Relaxed structures: AgSbSeTe

Biaxial strain was applied to AgSbSeTe in the (0001) plane. Positive strain is tensile. The atoms and the rest of the lattice relaxed, so that the only stress is the imposed one.

AgSbSeTe (P3m1), -2% biaxial strain in the (0001) plane, relaxed in PBE (VASP):
{"group": "P3m1", "cell": {"a": 4.151, "c": 7.066}, "sites": [["Ag", "1a", 0, 0, 0.4872], ["Sb", "1a", 0, 0, 0.0151], ["Se", "1b", "1/3", "2/3", 0.256], ["Te", "1c", "2/3", "1/3", 0.7418]]}

AgSbSeTe (P3m1), -1% biaxial strain in the (0001) plane, relaxed in PBE (VASP):
{"group": "P3m1", "cell": {"a": 4.193, "c": 6.993}, "sites": [["Ag", "1a", 0, 0, 0.4875], ["Sb", "1a", 0, 0, 0.0153], ["Se", "1b", "1/3", "2/3", 0.2561], ["Te", "1c", "2/3", "1/3", 0.741]]}

AgSbSeTe (P3m1), +1% biaxial strain in the (0001) plane, relaxed in PBE (VASP):
{"group": "P3m1", "cell": {"a": 4.278, "c": 6.852}, "sites": [["Ag", "1a", 0, 0, 0.4883], ["Sb", "1a", 0, 0, 0.0159], ["Se", "1b", "1/3", "2/3", 0.2565], ["Te", "1c", "2/3", "1/3", 0.7393]]}

AgSbSeTe (P3m1), +2% biaxial strain in the (0001) plane, relaxed in PBE (VASP):
{"group": "P3m1", "cell": {"a": 4.32, "c": 6.783}, "sites": [["Ag", "1a", 0, 0, 0.4889], ["Sb", "1a", 0, 0, 0.0161], ["Se", "1b", "1/3", "2/3", 0.2566], ["Te", "1c", "2/3", "1/3", 0.7384]]}

AgSbSeTe (P3m1), +2% biaxial strain in the (0001) plane, other dimensions held, relaxed in PBE (VASP):
{"group": "P3m1", "cell": {"a": 4.32, "c": 6.922}, "sites": [["Ag", "1a", 0, 0, 0.4892], ["Sb", "1a", 0, 0, 0.016], ["Se", "1b", "1/3", "2/3", 0.2538], ["Te", "1c", "2/3", "1/3", 0.741]]}
